FePdPtAu5 (Pmm2)

This crystal was modelled from FeCoPtNi5 (Pmm2; itself made from Ni3Fe by substitution) by replacing Ni by Au, then replacing Co by Pd.

Method
The geometry is from PBEsol (our DFT code, 420 eV cutoff) under symmetry constraints. Values from the hybrid HSE06 (our DFT code) and the machine-learned potential PET-OMat-S follow a separate relaxation.

Computing times, on virtual CPUs of a shared AMD EPYC server
Method | k-points | One run
PBEsol (our DFT code) | 9×9×5 | 3 min on 1 CPU
MS-PBEl (VASP) | 9×9×5 | not given
r2SCAN (our DFT code) | 9×9×5 | 2.6 min on 2 CPUs
HSE06 (our DFT code) | 7×7×4 | 2.1 min on 8 CPUs
HISS (our DFT code) | 7×7×4 | 2.5 min on 8 CPUs
PET-OMat-S | n/a | under 1 s on 1 CPU
PBEsol+DMFT (w2dynamics) | 10×8×4 | not given
One run is the wall time to compute the 8-atom cell from scratch, at fixed geometry with those k-points, plus any analysis of its bands, orbitals and charges, which differs between methods. DMFT's k-points and times are for primitive cells, which can have fewer atoms, and one run covers its bands and all the iterations of its loop.

HSE06 tends to make a metal's bands too wide and its moments too large, so a GGA is often nearer to measurement. Bulk FePdPtAu5 was computed with parallel spins. At its relaxed geometry under PBEsol, the lower of two antiparallel starts ends about 30 meV per magnetic atom lower, so the moment, gap and stability given are not the ground state's.

Structure
The crystal is orthorhombic, Pmm2 (No. 25), with a = 3.893 Å, b = 4.040 Å, c = 8.072 Å. Its sites are Fe 1a (0, 0, 0.507); Pd 1b (0, 1/2, 0.743); Au 1d (1/2, 1/2, 0.994), 1c (1/2, 0, 0.744), 1d (1/2, 1/2, 0.503), 1b (0, 1/2, 0.254), 1c (1/2, 0, 0.257); Pt 1a (0, 0, 0.998).

Properties
Property | Method and value
Formation energy (eV/atom) | PBEsol gives 0.056, HSE06 gives −0.087, PET-OMat-S gives 0.026
Spin moment per atom (μB) | PBEsol gives 0.44, HSE06 gives 0.47
Volume per atom (Å³) | PBEsol gives 15.87, HSE06 gives 16.53, PET-OMat-S gives 16.66
Bulk modulus (GPa) | PBEsol gives 188, PET-OMat-S gives 150

It has no band gap in PBEsol. It has none in HSE06 or HISS either. Dynamical mean-field theory (PBEsol+DMFT in w2dynamics; U = 6.6 eV and J = 0.82 eV on Fe d; U = 5.1 eV and J = 0.7 eV on Pd d) describes the paramagnet at 600 K. Such results depend on U and J. The paramagnet is a bad metal, in which d electrons of Fe scatter too strongly to form quasiparticles, so it has no mass enhancement. It has unscreened d moments of up to 2.8 μB.

Stability
At 0 K, PBEsol finds no imaginary vibration at the zone centre, though r2SCAN in our DFT code finds it unstable against strain. In PBEsol it is unstable against its elements.